Trigonal In2Ga2AlP5 from first principles

The starting structure is that of GaP (F-43m), with 1/5 of the Ga replaced by Al and 2/5 of the Ga replaced by In in one ordered arrangement.

How was it computed?
Quantum ESPRESSO relaxed the cell in PBEsol, with GBRV 1.5 ultrasoft PBEsol pseudopotentials, cutoffs of 50 Ry for the orbitals and 400 Ry for the density, and Gaussian smearing of 0.02 eV. A copy was also relaxed with the machine-learned potential SevenNet-l3i5.

Computing times, on virtual CPUs of a shared server
Method | k-points | One run
PBEsol (Quantum ESPRESSO) | 7×7×7 | 4.6 min on 8 CPUs
SevenNet-l3i5 | n/a | under 1 s on 1 CPU
One run is the wall time to compute the 10-atom cell from scratch, at fixed geometry with those k-points, plus any analysis of its bands, orbitals and charges, which differs between methods.

The formation energy's elemental references include orthorhombic P.

What does the calculation predict?
Band gap (eV): PBEsol gives 0.87
Formation energy (eV/atom): PBEsol gives −0.330, SevenNet-l3i5 gives −0.361
Volume per atom (Å³): PBEsol gives 22.19, SevenNet-l3i5 gives 22.94
Bulk modulus (GPa): SevenNet-l3i5 gives 61

In PBEsol the gap is direct; the valence edge is mainly P p; the conduction edge is mainly Ga s and P s.

What is known of its stability?
At 0 K, SevenNet-l3i5 finds no imaginary vibration in a supercell of 40 atoms.

Where are the atoms?
{"space_group": "R3m (No. 160, hexagonal axes)", "abc_angstrom": [3.971, 3.971, 48.759], "angles": [90, 90, 120], "sites": [["Al", "3a", 0, 0, 0.3985], ["P", "3a", 0, 0, 0.9534], ["P", "3a", 0, 0, 0.5484], ["P", "3a", 0, 0, 0.1519], ["P", "3a", 0, 0, 0.7468], ["P", "3a", 0, 0, 0.35], ["Ga", "3a", 0, 0, 0.0015], ["Ga", "3a", 0, 0, 0.2], ["In", "3a", 0, 0, 0.6005], ["In", "3a", 0, 0, 0.7989]]}